BeSiAs2 (Pmn21)

This crystal was built from BeSiP2 (I-42d) by rearranging the Be and Si atoms into a pattern of space group Pmn21, then replacing P by As.

How was it computed?
The geometry is from r2SCAN (VASP, 450 eV cutoff) under symmetry constraints. Values from the hybrid HSE06 (VASP) and PBEsol (VASP) follow a separate relaxation.

Computing times, on virtual CPUs of a shared Intel Xeon server
Method | k-points | One run
r2SCAN (VASP) | 7×4×5 | 90 s on 1 CPU
PBEsol (VASP) | 7×4×5 | 29 s on 1 CPU
rSCAN (VASP) | 7×4×5 | 90 s on 1 CPU
PBEsol0 (VASP) | 4×2×3 | 2.1 min on 2 CPUs
HSE06 (VASP) | 4×2×3 | 1.8 min on 2 CPUs
One run is the wall time to compute the 8-atom cell from scratch, at fixed geometry with those k-points, plus any analysis of its bands, orbitals and charges, which differs between methods. Semilocal runs correct the energies, forces and stresses of PBEsol0 (VASP) and HSE06 (VASP) for a coarse k-mesh, and a single run's time leaves them out.

The HSE06 k-mesh is coarse, which can put its gap about 0.05 eV off.

Where are the atoms?
{"space_group": "Pmn21 (No. 31)", "abc_angstrom": [3.788, 7.557, 5.327], "angles": [90, 90, 90], "sites": [["Be", "2a", 0, 0.8848, 0.9821], ["Si", "2a", 0, 0.3644, 0.0174], ["As", "2a", 0, 0.1123, 0.2601], ["As", "2a", 0, 0.6378, 0.2404]]}

Be has 4 As at 2.23 to 2.32 Å; Si has 4 As at 2.30 to 2.40 Å.

What is known of its stability?
At 0 K, PBEsol finds no imaginary vibration at the zone centre.

What does the calculation predict?
Band gap (eV): r2SCAN gives 0.63, HSE06 gives 1.00, PBEsol gives 0.31
Formation energy (eV/atom): r2SCAN gives −0.234, HSE06 gives −0.248, PBEsol gives −0.142
Volume per atom (Å³): r2SCAN gives 19.06, HSE06 gives 18.88, PBEsol gives 18.89
Bulk modulus (GPa): r2SCAN gives 81, PBEsol gives 79
Harmonic-mean electron mass (m_e): r2SCAN gives 0.333, HSE06 gives 0.321, PBEsol gives 0.321
Shear modulus (GPa): r2SCAN gives 61, PBEsol gives 55

In r2SCAN the gap is nearly direct; the valence edge is mainly As p and Be p; the conduction edge is mainly Si p and As s. The hybrid PBEsol0 in the program VASP disagrees on the band gap, giving 1.59 eV. The machine-learned potential SevenNet-0 disagrees on the shear modulus, giving 21 GPa.